Relaxed structures: Hf4TaS6Te4

In Hf4TaS6Te4, one Te atom in 16 (site 2 of 2) was replaced by Cl or I. All runs used one cell of 60 atoms, in which the atoms and the lattice relaxed.

Hf4TaS6Te4 (P-3m1), relaxed in r2SCAN+D3(BJ):
{"group": "P-3m1", "cell": {"a": 3.702, "c": 31.437}, "sites": [["Hf", "2c", 0, 0, 0.2041], ["Hf", "2c", 0, 0, 0.3845], ["S", "2d", "1/3", "2/3", 0.0436], ["S", "2d", "1/3", "2/3", 0.2465], ["S", "2d", "1/3", "2/3", 0.6579], ["Ta", "1a", 0, 0, 0], ["Te", "2d", "1/3", "2/3", 0.4453], ["Te", "2d", "1/3", "2/3", 0.8567]]}

Hf4TaS6Te4 (P-3m1), relaxed in rVV10:
{"group": "P-3m1", "cell": {"a": 3.741, "c": 31.445}, "sites": [["Hf", "2c", 0, 0, 0.2045], ["Hf", "2c", 0, 0, 0.384], ["S", "2d", "1/3", "2/3", 0.0443], ["S", "2d", "1/3", "2/3", 0.2473], ["S", "2d", "1/3", "2/3", 0.6589], ["Ta", "1a", 0, 0, 0], ["Te", "2d", "1/3", "2/3", 0.446], ["Te", "2d", "1/3", "2/3", 0.8577]]}

Cl substituting for Te (site 2 of 2) in Hf4TaS6Te4 (P-3m1), 1 in 16, relaxed in r2SCAN+D3(BJ):
{"group": "P3m1", "cell": {"a": 7.379, "c": 31.439}, "sites": [["Cl", "1a", 0, 0, 0.5664], ["Hf", "1c", "2/3", "1/3", 0.2043], ["Hf", "1c", "2/3", "1/3", 0.3857], ["Hf", "1c", "2/3", "1/3", 0.6139], ["Hf", "1c", "2/3", "1/3", 0.7954], ["Hf", "3d", 0.1666, 0.3333, 0.7954], ["Hf", "3d", 0.1667, 0.3333, 0.2043], ["Hf", "3d", 0.1668, 0.3335, 0.3848], ["Hf", "3d", 0.1691, 0.3381, 0.6146], ["S", "1a", 0, 0, 0.3422], ["S", "1a", 0, 0, 0.7527], ["S", "1a", 0, 0, 0.956], ["S", "1b", "1/3", "2/3", 0.0435], ["S", "1b", "1/3", "2/3", 0.2469], ["S", "1b", "1/3", "2/3", 0.6581], ["S", "3d", 0, 0.5, 0.956], ["S", "3d", 0.3312, 0.1656, 0.6571], ["S", "3d", 0.3333, 0.1667, 0.0435], ["S", "3d", 0.3333, 0.1667, 0.2469], ["S", "3d", 0.5, 0, 0.7527], ["S", "3d", 0.5006, 0.0012, 0.3425], ["Ta", "1c", "2/3", "1/3", 0.9998], ["Ta", "3d", 0.1667, 0.3333, 0.9998], ["Te", "1a", 0, 0, 0.1434], ["Te", "1b", "1/3", "2/3", 0.4457], ["Te", "1b", "1/3", "2/3", 0.8563], ["Te", "3d", 0, 0.5, 0.1434], ["Te", "3d", 0.0016, 0.5008, 0.5532], ["Te", "3d", 0.3315, 0.1657, 0.4461], ["Te", "3d", 0.3333, 0.1667, 0.8563]]}

Cl substituting for Te (site 2 of 2) in Hf4TaS6Te4 (P-3m1), 1 in 16, relaxed in rVV10:
{"group": "P3m1", "cell": {"a": 7.457, "c": 31.439}, "sites": [["Cl", "1a", 0, 0, 0.5659], ["Hf", "1c", "2/3", "1/3", 0.2048], ["Hf", "1c", "2/3", "1/3", 0.3855], ["Hf", "1c", "2/3", "1/3", 0.6143], ["Hf", "1c", "2/3", "1/3", 0.7948], ["Hf", "3d", 0.1666, 0.3333, 0.7948], ["Hf", "3d", 0.1667, 0.3333, 0.2048], ["Hf", "3d", 0.1668, 0.3337, 0.3843], ["Hf", "3d", 0.1693, 0.3386, 0.6149], ["S", "1a", 0, 0, 0.3413], ["S", "1a", 0, 0, 0.7517], ["S", "1a", 0, 0, 0.9553], ["S", "1b", "1/3", "2/3", 0.0443], ["S", "1b", "1/3", "2/3", 0.2479], ["S", "1b", "1/3", "2/3", 0.6591], ["S", "3d", 0, 0.5, 0.9553], ["S", "3d", 0.3312, 0.1656, 0.658], ["S", "3d", 0.3333, 0.1667, 0.0442], ["S", "3d", 0.3334, 0.1667, 0.2479], ["S", "3d", 0.5, 0.0001, 0.7517], ["S", "3d", 0.5008, 0.0016, 0.3417], ["Ta", "1c", "2/3", "1/3", 0.9998], ["Ta", "3d", 0.1667, 0.3333, 0.9998], ["Te", "1a", 0, 0, 0.1424], ["Te", "1b", "1/3", "2/3", 0.4465], ["Te", "1b", "1/3", "2/3", 0.8571], ["Te", "3d", 0, 0.5, 0.1424], ["Te", "3d", 0.0014, 0.5007, 0.5524], ["Te", "3d", 0.3309, 0.1655, 0.447], ["Te", "3d", 0.3333, "1/6", 0.8572]]}

I substituting for Te (site 2 of 2) in Hf4TaS6Te4 (P-3m1), 1 in 16, relaxed in r2SCAN+D3(BJ):
{"group": "P3m1", "cell": {"a": 7.401, "c": 31.464}, "sites": [["Hf", "1c", "2/3", "1/3", 0.2039], ["Hf", "1c", "2/3", "1/3", 0.3844], ["Hf", "1c", "2/3", "1/3", 0.6154], ["Hf", "1c", "2/3", "1/3", 0.7962], ["Hf", "3d", 0.1666, 0.3333, 0.7961], ["Hf", "3d", 0.1667, 0.3333, 0.2039], ["Hf", "3d", 0.1668, 0.3336, 0.3841], ["Hf", "3d", 0.1703, 0.3407, 0.616], ["I", "1a", 0, 0, 0.5543], ["S", "1a", 0, 0, 0.3418], ["S", "1a", 0, 0, 0.7537], ["S", "1a", 0, 0, 0.9564], ["S", "1b", "1/3", "2/3", 0.0435], ["S", "1b", "1/3", "2/3", 0.2463], ["S", "1b", "1/3", "2/3", 0.66], ["S", "3d", 0, 0.5, 0.9564], ["S", "3d", 0.3305, 0.1652, 0.6579], ["S", "3d", 0.3333, 0.1667, 0.0435], ["S", "3d", 0.3333, "1/6", 0.2463], ["S", "3d", 0.5, 0.0001, 0.7537], ["S", "3d", 0.5002, 0.0005, 0.3418], ["Ta", "1c", "2/3", "1/3", 0], ["Ta", "3d", 0.1667, 0.3333, 0], ["Te", "1a", 0, 0, 0.1432], ["Te", "1b", "1/3", "2/3", 0.4449], ["Te", "1b", "1/3", "2/3", 0.8568], ["Te", "3d", 0, 0.5, 0.1432], ["Te", "3d", 0.0011, 0.5006, 0.5549], ["Te", "3d", 0.3331, 0.1666, 0.445], ["Te", "3d", 0.3333, 0.1667, 0.8569]]}

I substituting for Te (site 2 of 2) in Hf4TaS6Te4 (P-3m1), 1 in 16, relaxed in rVV10:
{"group": "P3m1", "cell": {"a": 7.485, "c": 31.446}, "sites": [["Hf", "1c", "2/3", "1/3", 0.2044], ["Hf", "1c", "2/3", "1/3", 0.384], ["Hf", "1c", "2/3", "1/3", 0.6158], ["Hf", "1c", "2/3", "1/3", 0.7957], ["Hf", "3d", 0.1666, 0.3332, 0.7956], ["Hf", "3d", "1/6", "1/3", 0.2044], ["Hf", "3d", 0.1668, 0.3336, 0.3837], ["Hf", "3d", 0.1706, 0.3412, 0.6165], ["I", "1a", 0, 0, 0.5536], ["S", "1a", 0, 0, 0.3409], ["S", "1a", 0, 0, 0.7528], ["S", "1a", 0, 0, 0.9557], ["S", "1b", "1/3", "2/3", 0.0442], ["S", "1b", "1/3", "2/3", 0.2472], ["S", "1b", "1/3", "2/3", 0.661], ["S", "3d", 0, 0.5, 0.9557], ["S", "3d", 0.3305, 0.1652, 0.6587], ["S", "3d", 0.3333, 0.1667, 0.0442], ["S", "3d", 0.3333, 0.1667, 0.2472], ["S", "3d", 0.5001, 0.0001, 0.7528], ["S", "3d", 0.5003, 0.0005, 0.341], ["Ta", "1c", "2/3", "1/3", 0], ["Ta", "3d", 0.1667, 0.3333, 0], ["Te", "1a", 0, 0, 0.1422], ["Te", "1b", "1/3", "2/3", 0.4458], ["Te", "1b", "1/3", "2/3", 0.8577], ["Te", "3d", 0, 0.5, 0.1422], ["Te", "3d", 0.0011, 0.5005, 0.5541], ["Te", "3d", 0.3331, 0.1665, 0.4458], ["Te", "3d", 0.3333, 0.1667, 0.8578]]}
